Computed properties of Mo3Se2S2Te2 (Cm)

This crystal was built from Mo3S4Te2 (Cm; itself made from MoS2 by substitution) by replacing 50% of the S by Se in an ordered pattern.

r2SCAN+rVV10: meta-GGA DFT (our DFT code), gave the structure
HSE06: hybrid DFT (our DFT code), at the r2SCAN+rVV10 geometry
rVV10: plane-wave DFT (our DFT code), relaxed for itself

Computing times, on virtual CPUs of a shared AMD EPYC server
Method | k-points | One run
r2SCAN+rVV10 (our DFT code) | 8×8×8 | 2.8 min on 2 CPUs
rVV10 (our DFT code) | 8×8×8 | 3.8 min on 1 CPU
GLLB-SC (GPAW) | 8×8×8 | not given
HSE06 (our DFT code) | 4×4×4 | 90 s on 2 CPUs
DD-r2SCANH (our DFT code) | 4×4×4 | 91 s on 2 CPUs
One run is the wall time to compute the 9-atom cell from scratch, at fixed geometry with those k-points, plus any analysis of its bands, orbitals and charges, which differs between methods. One run of DD-r2SCANH (our DFT code) leaves out the run for its permittivity.

Spin-orbit coupling is left out of the properties listed below, though the crystal holds Te. The formation energy's elemental references include the S8 molecule.

The crystal is monoclinic (Cm). Its primitive cell in fractional coordinates:
a, b, c = 3.34, 6.909, 8.82 Å; α, β, γ = 79.76°, 100.91°, 103.99°
Se 0.7837 0.7648 0.8027
Se 0.3369 0.2573 0.4165
S 0.9999 0.245 0.7549
S 0.6582 0.2336 0.0828
Mo 0.0044 0.0141 0.9947
Mo 0.3456 0.0189 0.6723
Mo 0.6703 0.0126 0.328
Te 0.1068 0.7344 0.4792
Te 0.4301 0.7253 0.1348

Property | r2SCAN+rVV10 | HSE06 | rVV10
Band gap (eV) | 0.79 | 1.16 | 0.61
Formation energy (eV/atom) | −0.678 | n/a | −0.552
Volume per atom (Å³) | 21.34 | n/a | 22.00
Bulk modulus (GPa) | 48 | n/a | 48
Harmonic-mean hole mass (m_e) | 0.99 | n/a | 1.02
Shear modulus (GPa) | 33 | n/a | 30

In r2SCAN+rVV10 the gap is indirect; the valence edge is mainly Mo d; the conduction edge is mainly Mo d. VdW-DF2 in the program VASP disagrees on the volume per atom, giving 24.16 Å³.

At 0 K, rVV10 finds no imaginary vibration at the zone centre. Its r2SCAN+rVV10 energy of mixing from Mo3S4Te2 and Mo3Se4Te2 in the Cm structure is +7 meV/atom.